Relaxed structures: O

Hydrostatic pressure was applied to O. The atoms and the lattice relaxed at each pressure.

O (P41212), spin-polarized, relaxed in LDA (Quantum ESPRESSO):
{"group": "P4_12_12", "cell": {"a": 3.679, "c": 8.606}, "sites": [["O", "8b", 0.1164, 0.1165, 0.25]]}

O (P41212), spin-polarized, relaxed in SCAN+rVV10 (VASP):
{"group": "P4_12_12", "cell": {"a": 3.831, "c": 8.714}, "sites": [["O", "8b", 0.1126, 0.1135, 0.7499]]}

O (P41212), spin-polarized, relaxed in PBEsol+D3 (SIESTA):
{"group": "P4_12_12", "cell": {"a": 3.857, "c": 8.368}, "sites": [["O", "8b", 0.1126, 0.1129, 0.7498]]}

O (P41212), at 2 GPa, spin-polarized, relaxed in rVV10 (our DFT code) (doubtful):
{"group": "P4_12_12", "cell": {"a": 3.683, "c": 8.455}, "sites": [["O", "8b", 0.1163, 0.1192, 0.7489]]}

O (P41212), at 2 GPa, spin-polarized, relaxed in LDA (Quantum ESPRESSO):
{"group": "P4_12_12", "cell": {"a": 3.422, "c": 8.397}, "sites": [["O", "8b", 0.1247, 0.1254, 0.2497]]}

O (P41212), at 2 GPa, spin-polarized, relaxed in SCAN+rVV10 (VASP):
{"group": "P4_12_12", "cell": {"a": 3.631, "c": 8.301}, "sites": [["O", "8b", 0.119, 0.1193, 0.7494]]}

O (P41212), at 2 GPa, spin-polarized, relaxed in r2SCAN+D3(BJ) (VASP):
{"group": "P4_12_12", "cell": {"a": 3.68, "c": 8.308}, "sites": [["O", "8b", 0.1166, 0.1181, 0.7493]]}

O (P41212), at 2 GPa, spin-polarized, relaxed in PBEsol+D3 (SIESTA):
{"group": "P4_12_12", "cell": {"a": 3.67, "c": 8.084}, "sites": [["O", "8b", 0.1173, 0.1194, 0.7488]]}

O (P41212), at 4 GPa, spin-polarized, relaxed in rVV10 (our DFT code) (doubtful):
{"group": "P4_12_12", "cell": {"a": 3.561, "c": 8.242}, "sites": [["O", "8b", 0.1206, 0.1228, 0.7491]]}

O (P41212), at 4 GPa, spin-polarized, relaxed in SCAN+rVV10 (VASP):
{"group": "P4_12_12", "cell": {"a": 3.52, "c": 8.123}, "sites": [["O", "8b", 0.1227, 0.123, 0.2498]]}

O (P41212), at 4 GPa, spin-polarized, relaxed in r2SCAN+D3(BJ) (VASP):
{"group": "P4_12_12", "cell": {"a": 3.559, "c": 8.139}, "sites": [["O", "8b", 0.1212, 0.1214, 0.7499]]}

O (P41212), at 4 GPa, spin-polarized, relaxed in PBEsol+D3 (SIESTA):
{"group": "P4_12_12", "cell": {"a": 3.553, "c": 7.987}, "sites": [["O", "8b", 0.1216, 0.1226, 0.7496]]}

O (P41212), at 6 GPa, spin-polarized, relaxed in rVV10 (our DFT code) (doubtful):
{"group": "P4_12_12", "cell": {"a": 3.425, "c": 8.238}, "sites": [["O", "8b", 0.1256, 0.1272, 0.7495]]}

O (started in P41212), at 6 GPa, spin-polarized, relaxed in LDA (Quantum ESPRESSO) (doubtful: it relaxed to a cell whose proportions differ from the given one's by over 8%):
{"group": "P4_2/mnm", "cell": {"a": 3.107, "c": 4.247}, "sites": [["O", "4g", 0.1376, 0.1376, 0.5]]}

O (P41212), at 6 GPa, spin-polarized, relaxed in SCAN+rVV10 (VASP):
{"group": "P4_12_12", "cell": {"a": 3.447, "c": 7.984}, "sites": [["O", "8b", 0.1248, 0.126, 0.2496]]}

O (P41212), at 6 GPa, spin-polarized, relaxed in r2SCAN+D3(BJ) (VASP):
{"group": "P4_12_12", "cell": {"a": 3.477, "c": 8.012}, "sites": [["O", "8b", 0.124, 0.1241, 0.25]]}

O (P41212), at 6 GPa, spin-polarized, relaxed in PBEsol+D3 (SIESTA):
{"group": "P4_12_12", "cell": {"a": 3.404, "c": 8.094}, "sites": [["O", "8b", 0.1273, 0.1274, 0.2499]]}
